Crystal record: PtP2SnSe6 (C2)

The starting structure is that of MnPS3 (C2/m), with S replaced by Se and Mn replaced by equal parts of Pt and Sn in one ordered arrangement.

Method
rev-vdW-DF2: plane-wave DFT (VASP), gave the structure
HSE06@PBE: hybrid DFT (GPAW), at the rev-vdW-DF2 geometry
r2SCAN: meta-GGA DFT (VASP), at the rev-vdW-DF2 geometry

Computing times, on virtual CPUs of a shared server
Method | k-points | One run
rev-vdW-DF2 (VASP) | 5×5×4 | not given
r2SCAN (VASP) | 5×5×4 | not given
HSE06@PBE (GPAW) | 3×3×2 | 2.3 min on 2 CPUs
One run is the wall time to compute the 10-atom cell from scratch, at fixed geometry with those k-points, plus any analysis of its bands, orbitals and charges, which differs between methods.

The HSE06@PBE k-mesh misses a band edge, which was reached by a step of 0.26 eV along the rev-vdW-DF2 bands. Spin-orbit coupling is left out of the properties listed below, though the crystal holds Pt. The formation energy's elemental references include orthorhombic P. In rev-vdW-DF2, the conduction edge lies off the points of symmetry and was only roughly located, which at times puts the electron mass 10% or more off. In rev-vdW-DF2, the valence edge lies off the points of symmetry and was only roughly located, which at times puts the hole mass 10% or more off.

Properties
Band gap (eV): rev-vdW-DF2 gives 0.57, HSE06@PBE gives 1.08, r2SCAN gives 0.70
Formation energy (eV/atom): rev-vdW-DF2 gives −0.137
Volume per atom (Å³): rev-vdW-DF2 gives 26.16
Harmonic-mean electron mass (m_e): rev-vdW-DF2 gives 0.552, r2SCAN gives 0.561
Harmonic-mean hole mass (m_e): rev-vdW-DF2 gives 1.97

In rev-vdW-DF2 the gap is indirect; the valence edge is mainly Se p; the conduction edge is mainly Pt d and Se p.

Structure
{"space_group": "C2 (No. 5)", "abc_angstrom": [6.646, 11.56, 7.04], "angles": [90, 104.64, 90], "sites": [["P", "4c", 0.0608, 0.998, 0.1675], ["Se", "4c", 0.2107, 0.3498, 0.7691], ["Se", "4c", 0.2848, 0.4597, 0.2895], ["Se", "4c", 0.1993, 0.1649, 0.2658], ["Sn", "2a", 0, 0.6513, 0], ["Pt", "2a", 0, 0.404, 0]]}